Mg2NiNb2O8 (C2/c)

The starting structure is Materials Project mp-1046848.

Method
VASP relaxed the atoms and the lattice in PBE+U, with PBE PAW potentials (O, Mg, Ni_pv, Nb_pv), a 520 eV cutoff, Gaussian smearing of 0.05 eV, U = 6.2 eV on Ni d and 4×4×5 k-points along the computed cell's own vectors. r2SCAN was run once at that geometry, with no U, from the same starting spins. The spins are collinear and spin–orbit coupling is left out, so no moment has an orbital part. An atom's moment is the part within a sphere round it, so the atoms' moments needn't add up to the cell's. In a test, such moments on V to Ni lay typically 0.2 to 0.4 μB from measured ordered moments. In a test, a search of spin orders like the one below ended with antiparallel spins for three in four known antiferromagnets, and with parallel ones for seven in eight ferromagnets.

Computing times, on virtual CPUs of a shared Intel Xeon server
Method | k-points | Work | Runs | Total CPU time
PBE+U (VASP) | 4×4×5 | 1 cell of 26 atoms, relaxed | 3 | 2.4 h
r2SCAN (VASP) | 4×4×5 | 1 cell of 26 atoms, fixed geometry | 1 | 2.1 h
A total includes any relaxation, mostly from another method's geometry, and further runs for band edges, spin states, other properties or references, whose cells and meshes can differ.

The PBE+U formation energy is against the pure elements, each relaxed by the same method but with no U on Ni. It includes the fitted corrections of Wang et al. (2021) that the Materials Project uses: −0.687 eV for each O and −2.541 eV for each Ni. In a test on known compounds, such values lay typically 0.05 eV per atom from measured enthalpies, and over 0.18 in one case of ten. It doesn't show whether the crystal is stable against other compounds.

Structure
The crystal is monoclinic, C2/c (No. 15), with a = 19.037 Å, b = 5.997 Å, c = 5.178 Å, β = 90.6°. These and the sites are of the conventional cell, and the computed one has 26 atoms.

Element | Site | Position | Spin moment in PBE+U (μB) | Spin moment in r2SCAN (μB)
O | 8f | 0.4303, 0.3868, 0.0840 | 0.02 | 0.03
O | 8f | 0.0578, 0.3790, 0.4159 | 0.03 | 0.06
O | 8f | 0.1873, 0.1044, 0.5415 | 0.00 | 0.01
O | 8f | 0.1906, 0.3557, 0.1142 | 0.00 | 0.00
Mg | 8f | 0.2708, 0.1411, 0.2468 | 0.00 | 0.00
Ni | 4e | 0, 0.6463, 1/4 | 1.80 | 1.69
Nb | 8f | 0.1145, 0.1706, 0.2562 | 0.04 | 0.04

Results
Net spin moment of the 26-atom cell: PBE+U gives 4.00 μB, r2SCAN gives 4.00 μB
Formation energy: PBE+U gives −2.806 eV/atom
Volume: PBE+U gives 11.37 Å³ per atom

In PBE+U the state given has parallel spins, and a gap at the computed k-points. Its spins started with sizes of 3 μB on Ni and 0.6 μB on Nb. The crystal was first relaxed from a start with parallel spins, and one other pattern of signs was then tried at that geometry. The first state is the one given. The other had antiparallel spins that cancel, and lay 1 meV per atom of Ni above it. So small a difference leaves the true order open. The relaxation kept the symmetry of the atoms and their starting spins. Any distortions of under 0.02 Å were then averaged out.